GeSi3C3Sn (Pmm2)

The starting structure is that of SiC (F-43m), with 1/4 of the Si replaced by Sn and 1/4 of the C replaced by Ge in one ordered arrangement.

Structure relaxed by PBE in the program VASP. Relaxed separately: the machine-learned potential PET-MAD-S 1.6.

Computing times, on virtual CPUs of a shared server
Method | k-points | One run
PBE (VASP) | 11×5×7 | 2.1 min on 1 CPU
TPSS (VASP) | 11×5×7 | 4.1 min on 2 CPUs
PET-MAD-S 1.6 | n/a | under 1 s on 1 CPU
One run is the wall time to compute the 8-atom cell from scratch, at fixed geometry with those k-points, plus any analysis of its bands, orbitals and charges, which differs between methods.

The density of states is a broadened average over interpolated bands, and can be 20% or more from the value at the Fermi level itself. The formation energy's elemental references include diamond-cubic C.

Orthorhombic, Pmm2 (No. 25), with a = 3.138 Å, b = 7.380 Å, c = 4.774 Å
C 1a (0, 0, 0.995), 2h (1/2, 0.191, 0.495)
Si 1c (1/2, 0, 0.762), 2g (0, 0.191, 0.271)
Ge 1b (0, 1/2, 0.086)
Sn 1d (1/2, 1/2, 0.625)

Property | PBE | PET-MAD-S 1.6
Formation energy (eV/atom) | 0.167 | 0.160
Volume per atom (Å³) | 13.82 | 13.51
Bulk modulus (GPa) | n/a | 151
Density of states at E_F (states/eV per atom) | 0.16 | n/a

It has no band gap in PBE.

At 0 K, PET-MAD-S 1.6 finds a vibration that is very soft or unstable. In PBE it is unstable against its elements.